Relaxed structures: TaW4MoN6

In TaW4MoN6, one N atom in 24 (site 2 of 6) was replaced by C, O or As. All runs used one cell of 48 atoms, in which the atoms and the lattice relaxed.

TaW4MoN6 (P3m1), relaxed in HSE06:
{"group": "P3m1", "cell": {"a": 2.941, "c": 18.829}, "sites": [["Mo", "1b", "1/3", "2/3", 0.5515], ["N", "1b", "1/3", "2/3", 0.3226], ["N", "1b", "1/3", "2/3", 0.6561], ["N", "1b", "1/3", "2/3", 0.99], ["N", "1c", "2/3", "1/3", 0.1573], ["N", "1c", "2/3", "1/3", 0.4904], ["N", "1c", "2/3", "1/3", 0.8217], ["Ta", "1c", "2/3", "1/3", 0.3864], ["W", "1b", "1/3", "2/3", 0.2193], ["W", "1b", "1/3", "2/3", 0.885], ["W", "1c", "2/3", "1/3", 0.0525], ["W", "1c", "2/3", "1/3", 0.7173]]}

C substituting for N (site 2 of 6) in TaW4MoN6 (P3m1), 1 in 24, relaxed in r2SCAN:
{"group": "P3m1", "cell": {"a": 5.927, "c": 18.856}, "sites": [["C", "1a", 0, 0, 0.1815], ["Mo", "1b", "1/3", "2/3", 0.4464], ["Mo", "3d", 0.3334, 0.1667, 0.4491], ["N", "1a", 0, 0, 0.5106], ["N", "1a", 0, 0, 0.8438], ["N", "1b", "1/3", "2/3", 0.0079], ["N", "1b", "1/3", "2/3", 0.3411], ["N", "1b", "1/3", "2/3", 0.6758], ["N", "3d", 0.0026, 0.5013, 0.8425], ["N", "3d", 0.0029, 0.5014, 0.1767], ["N", "3d", 0.0069, 0.5035, 0.5092], ["N", "3d", 0.3339, 0.167, 0.0114], ["N", "3d", 0.3354, 0.1677, 0.6776], ["N", "3d", 0.3451, 0.1726, 0.3434], ["Ta", "1a", 0, 0, 0.6159], ["Ta", "3d", 0.5012, 0.0025, 0.6132], ["W", "1a", 0, 0, 0.2868], ["W", "1a", 0, 0, 0.9487], ["W", "1b", "1/3", "2/3", 0.1126], ["W", "1b", "1/3", "2/3", 0.7795], ["W", "3d", 0.3309, 0.1654, 0.1169], ["W", "3d", 0.3318, 0.1659, 0.7812], ["W", "3d", 0.5002, 0.0005, 0.2809], ["W", "3d", 0.5022, 0.0044, 0.9476]]}

C substituting for N (site 2 of 6) in TaW4MoN6 (P3m1), 1 in 24, relaxed in PBEsol:
{"group": "P3m1", "cell": {"a": 5.89, "c": 18.831}, "sites": [["C", "1a", 0, 0, 0.1812], ["Mo", "1b", "1/3", "2/3", 0.4472], ["Mo", "3d", 0.3346, 0.1673, 0.4488], ["N", "1a", 0, 0, 0.5094], ["N", "1a", 0, 0, 0.8432], ["N", "1b", "1/3", "2/3", 0.0093], ["N", "1b", "1/3", "2/3", 0.3423], ["N", "1b", "1/3", "2/3", 0.6769], ["N", "3d", 0.0011, 0.5005, 0.8428], ["N", "3d", 0.0011, 0.5005, 0.1767], ["N", "3d", 0.0049, 0.5024, 0.5088], ["N", "3d", 0.3331, 0.1666, 0.0109], ["N", "3d", 0.3349, 0.1675, 0.6775], ["N", "3d", 0.3459, 0.173, 0.3436], ["Ta", "1a", 0, 0, 0.6148], ["Ta", "3d", 0.5004, 0.0007, 0.6133], ["W", "1a", 0, 0, 0.2869], ["W", "1a", 0, 0, 0.9483], ["W", "1b", "1/3", "2/3", 0.1137], ["W", "1b", "1/3", "2/3", 0.7804], ["W", "3d", 0.0007, 0.5003, 0.2811], ["W", "3d", 0.3316, 0.1658, 0.1164], ["W", "3d", 0.333, 0.1665, 0.781], ["W", "3d", 0.5008, 0.0016, 0.9479]]}

O substituting for N (site 2 of 6) in TaW4MoN6 (P3m1), 1 in 24, relaxed in r2SCAN:
{"group": "P3m1", "cell": {"a": 5.883, "c": 19.042}, "sites": [["Mo", "1b", "1/3", "2/3", 0.4474], ["Mo", "3d", 0.333, 0.1665, 0.4496], ["N", "1a", 0, 0, 0.5113], ["N", "1a", 0, 0, 0.8444], ["N", "1b", "1/3", "2/3", 0.0112], ["N", "1b", "1/3", "2/3", 0.343], ["N", "1b", "1/3", "2/3", 0.6761], ["N", "3d", 0.0026, 0.5013, 0.8419], ["N", "3d", 0.0047, 0.5023, 0.51], ["N", "3d", 0.3339, 0.1669, 0.6778], ["N", "3d", 0.3407, 0.1704, 0.0086], ["N", "3d", 0.3432, 0.1716, 0.3458], ["N", "3d", 0.5033, 0.0065, 0.1772], ["O", "1a", 0, 0, 0.1808], ["Ta", "1a", 0, 0, 0.6158], ["Ta", "3d", 0.5014, 0.0027, 0.6134], ["W", "1a", 0, 0, 0.2897], ["W", "1a", 0, 0, 0.9489], ["W", "1b", "1/3", "2/3", 0.1164], ["W", "1b", "1/3", "2/3", 0.7785], ["W", "3d", 0.0041, 0.502, 0.946], ["W", "3d", 0.3307, 0.1653, 0.7806], ["W", "3d", 0.3347, 0.1674, 0.1123], ["W", "3d", 0.5013, 0.0025, 0.2821]]}

O substituting for N (site 2 of 6) in TaW4MoN6 (P3m1), 1 in 24, relaxed in PBEsol:
{"group": "P3m1", "cell": {"a": 5.852, "c": 18.99}, "sites": [["Mo", "1b", "1/3", "2/3", 0.4477], ["Mo", "3d", 0.3331, 0.1665, 0.4493], ["N", "1a", 0, 0, 0.5108], ["N", "1a", 0, 0, 0.8441], ["N", "1b", "1/3", "2/3", 0.0111], ["N", "1b", "1/3", "2/3", 0.3436], ["N", "1b", "1/3", "2/3", 0.6766], ["N", "3d", 0.0025, 0.5012, 0.8422], ["N", "3d", 0.0035, 0.5018, 0.5094], ["N", "3d", 0.335, 0.1675, 0.6779], ["N", "3d", 0.3406, 0.1703, 0.0088], ["N", "3d", 0.3446, 0.1723, 0.3456], ["N", "3d", 0.5036, 0.0072, 0.1771], ["O", "1a", 0, 0, 0.1807], ["Ta", "1a", 0, 0, 0.6158], ["Ta", "3d", 0.5008, 0.0016, 0.6132], ["W", "1a", 0, 0, 0.2898], ["W", "1a", 0, 0, 0.9489], ["W", "1b", "1/3", "2/3", 0.1163], ["W", "1b", "1/3", "2/3", 0.779], ["W", "3d", 0.0031, 0.5016, 0.9463], ["W", "3d", 0.3318, 0.1659, 0.7807], ["W", "3d", 0.3345, 0.1672, 0.1125], ["W", "3d", 0.5006, 0.0012, 0.2821]]}

As substituting for N (site 2 of 6) in TaW4MoN6 (P3m1), 1 in 24, relaxed in r2SCAN:
{"group": "P3m1", "cell": {"a": 6.005, "c": 18.719}, "sites": [["As", "1a", 0, 0, 0.2082], ["Mo", "1b", "1/3", "2/3", 0.4387], ["Mo", "3d", 0.3382, 0.1691, 0.4594], ["N", "1a", 0, 0, 0.5147], ["N", "1a", 0, 0, 0.8357], ["N", "1b", "1/3", "2/3", 0.007], ["N", "1b", "1/3", "2/3", 0.3304], ["N", "1b", "1/3", "2/3", 0.6654], ["N", "3d", 0.032, 0.516, 0.8393], ["N", "3d", 0.045, 0.5225, 0.5075], ["N", "3d", 0.3238, 0.1619, 0.0044], ["N", "3d", 0.3359, 0.168, 0.6783], ["N", "3d", 0.3802, 0.1901, 0.3488], ["N", "3d", 0.5025, 0.0051, 0.1718], ["Ta", "1a", 0, 0, 0.6194], ["Ta", "3d", 0.5065, 0.013, 0.612], ["W", "1a", 0, 0, 0.3439], ["W", "1a", 0, 0, 0.9409], ["W", "1b", "1/3", "2/3", 0.1118], ["W", "1b", "1/3", "2/3", 0.7704], ["W", "3d", 0.0026, 0.5013, 0.9447], ["W", "3d", 0.3364, 0.1682, 0.11], ["W", "3d", 0.3515, 0.1757, 0.7819], ["W", "3d", 0.5104, 0.0208, 0.2797]]}

As substituting for N (site 2 of 6) in TaW4MoN6 (P3m1), 1 in 24, relaxed in PBEsol:
{"group": "P3m1", "cell": {"a": 5.95, "c": 18.761}, "sites": [["As", "1a", 0, 0, 0.2072], ["Mo", "1b", "1/3", "2/3", 0.4399], ["Mo", "3d", 0.3382, 0.1691, 0.4576], ["N", "1a", 0, 0, 0.5137], ["N", "1a", 0, 0, 0.8384], ["N", "1b", "1/3", "2/3", 0.0087], ["N", "1b", "1/3", "2/3", 0.3339], ["N", "1b", "1/3", "2/3", 0.6673], ["N", "3d", 0.0254, 0.5127, 0.8393], ["N", "3d", 0.0409, 0.5205, 0.5077], ["N", "3d", 0.3306, 0.1653, 0.0044], ["N", "3d", 0.3377, 0.1688, 0.6775], ["N", "3d", 0.3834, 0.1917, 0.3483], ["N", "3d", 0.5046, 0.0092, 0.1724], ["Ta", "1a", 0, 0, 0.6192], ["Ta", "3d", 0.5055, 0.011, 0.6117], ["W", "1a", 0, 0, 0.3409], ["W", "1a", 0, 0, 0.9432], ["W", "1b", "1/3", "2/3", 0.1145], ["W", "1b", "1/3", "2/3", 0.7717], ["W", "3d", 0.0057, 0.5029, 0.9444], ["W", "3d", 0.3396, 0.1698, 0.1096], ["W", "3d", 0.3427, 0.1714, 0.7811], ["W", "3d", 0.5058, 0.0116, 0.2798]]}
